Tetragonal ZrCu5Ga from first principles

ZrCu5Ga was derived from ZrPd5Ga (P4/mmm) by replacing Pd by Cu.

How was it computed?
The geometry is from r2SCAN (500 eV cutoff) under symmetry constraints. Values from the hybrid HSE06 and PBEsol follow a separate relaxation.

Computing times, on virtual CPUs of a shared AMD EPYC server
Method | k-points | One run
r2SCAN | 10×10×6 | 74 s on 1 CPU
PBEsol | 10×10×6 | 62 s on 1 CPU
r2SCAN+SOC | 10×10×6 | 79 s on 2 CPUs
HSE06 | 8×8×5 | 47 s on 6 CPUs
One run is the wall time to compute the 7-atom cell from scratch, at fixed geometry with those k-points, plus any analysis of its bands, orbitals and charges, which differs between methods.

The cell's proportions changed by 35% as it relaxed. A machine-learned potential finds that this structure, once disturbed, distorts and gains at least 196 meV per atom. HSE06 tends to make a metal's bands too wide and its moments too large, so a GGA is often nearer to measurement. The density of states is a broadened average over interpolated bands, and can be 20% or more from the value at the Fermi level itself.

Where are the atoms?
Tetragonal, P4/mmm (No. 123), with a = 4.286 Å, c = 5.536 Å
Ga 1d (1/2, 1/2, 1/2)
Zr 1a (0, 0, 0)
Cu 1c (1/2, 1/2, 0), 4i (0, 1/2, 0.279)

What is known of its stability?
At 0 K, PBEsol finds it unstable against strain. In r2SCAN it is unstable against its elements.

What does the calculation predict?
Method | Formation energy (eV/atom) | Volume per atom (Å³) | Density of states at E_F (states/eV per atom) | Highest phonon at Γ (cm⁻¹)
r2SCAN | 0.122 | 14.53 | 0.38 | n/a
HSE06 | 0.126 | 14.90 | 0.25 | n/a
PBEsol | 0.118 | 14.30 | 0.41 | 247

It has no band gap in r2SCAN. It has none in HSE06 either. The machine-learned potential SevenNet-0 has no result, as it relaxes the crystal to another structure.